Relaxed structures: Zn6SSe5

In Zn6SSe5, one Se atom in 10 (site 2 of 5) was replaced by N or As. All runs used one cell of 24 atoms, in which the atoms and the lattice relaxed.

Zn6SSe5 (P1), relaxed in PBEsol (Quantum ESPRESSO):
24
Lattice="0.0011 -3.9419 -6.4749 -0.0007 -3.9419 6.4749 -10.2421 1.9716 0.0014" pbc="T T T"
Se -2.241 -3.942 -5.667
Zn -9.192 -3.941 -3.21
Zn -2.187 -3.942 -3.213
Zn -5.688 -1.971 -3.222
S -1.15 -5.913 -2.442
Se -4.505 -3.942 -2.421
Se -7.997 -1.97 -2.421
S -1.15 -1.971 -2.442
Zn -1.141 -5.913 -0.108
Zn -1.141 -1.971 -0.108
Zn -7.979 -5.912 0.012
Zn -4.536 -3.942 0.013
Zn -7.979 -1.97 0.012
Zn -4.536 0 0.013
Se -5.693 -5.913 0.822
Se -9.136 -3.941 0.822
Se -2.242 -3.942 0.807
Se -5.694 -1.971 0.822
Se -9.136 0 0.822
Zn -9.193 -3.941 3.265
Zn -2.188 -3.942 3.262
Zn -5.689 -1.971 3.253
Se -4.506 -3.942 4.054
Se -7.997 -1.97 4.054

N substituting for Se (site 2 of 5) in Zn6SSe5 (P1), 1 in 10, relaxed in PBEsol (Quantum ESPRESSO):
24
Lattice="-0.0017 -3.8442 -6.3683 0.004 -3.8447 6.3686 -10.0838 1.9252 -0.0045" pbc="T T T"
Se -2.184 -3.811 -5.581
Zn -9.045 -3.838 -3.223
Zn -2.113 -3.869 -3.147
Zn -5.667 -1.928 -3.146
S -1.046 -1.923 -2.466
Se -4.422 -3.846 -2.37
Se -7.939 -1.872 -2.358
S -1.075 -5.763 -2.292
Zn -1.066 -1.908 -0.146
Zn -4.5 0.015 0.035
Zn -0.716 -5.773 0.067
Zn -8.086 -5.429 0.104
Zn -4.414 -3.862 0.052
Zn -8.078 -2.256 0.113
Se -5.721 -5.738 0.806
Se -2.128 -3.871 0.802
N -8.989 -3.844 0.786
Se -5.695 -1.954 0.794
Se -8.924 0.004 0.75
Zn -9.036 -3.844 2.743
Zn -2.107 -3.818 3.237
Zn -5.664 -1.916 3.212
Se -4.423 -3.842 3.991
Se -7.937 -1.965 4.003

As substituting for Se (site 2 of 5) in Zn6SSe5 (P1), 1 in 10, relaxed in PBEsol (Quantum ESPRESSO):
24
Lattice="0.004 -3.8879 -6.5094 -0.0016 -3.8884 6.5097 -10.2904 1.9473 0.0044" pbc="T T T"
Se -2.268 -3.872 -5.69
Zn -9.229 -3.885 -3.223
Zn -2.192 -3.874 -3.231
Zn -5.723 -1.946 -3.243
S -1.146 -5.83 -2.473
Se -4.51 -3.886 -2.427
Se -8.015 -1.93 -2.423
S -1.148 -1.942 -2.409
Zn -1.098 -5.828 -0.131
Zn -1.153 -1.943 -0.077
Zn -8.004 -5.771 0.005
Zn -4.56 -3.885 0.008
Zn -8.012 -2.002 0.002
Zn -4.548 -0.004 -0.007
Se -5.724 -5.841 0.832
Se -2.276 -3.9 0.818
Se -5.732 -1.937 0.834
Se -9.176 0.002 0.831
As -9.224 -3.888 0.859
Zn -9.264 -3.884 3.24
Zn -2.192 -3.899 3.276
Zn -5.726 -1.939 3.268
Se -4.514 -3.887 4.073
Se -8.017 -1.951 4.088
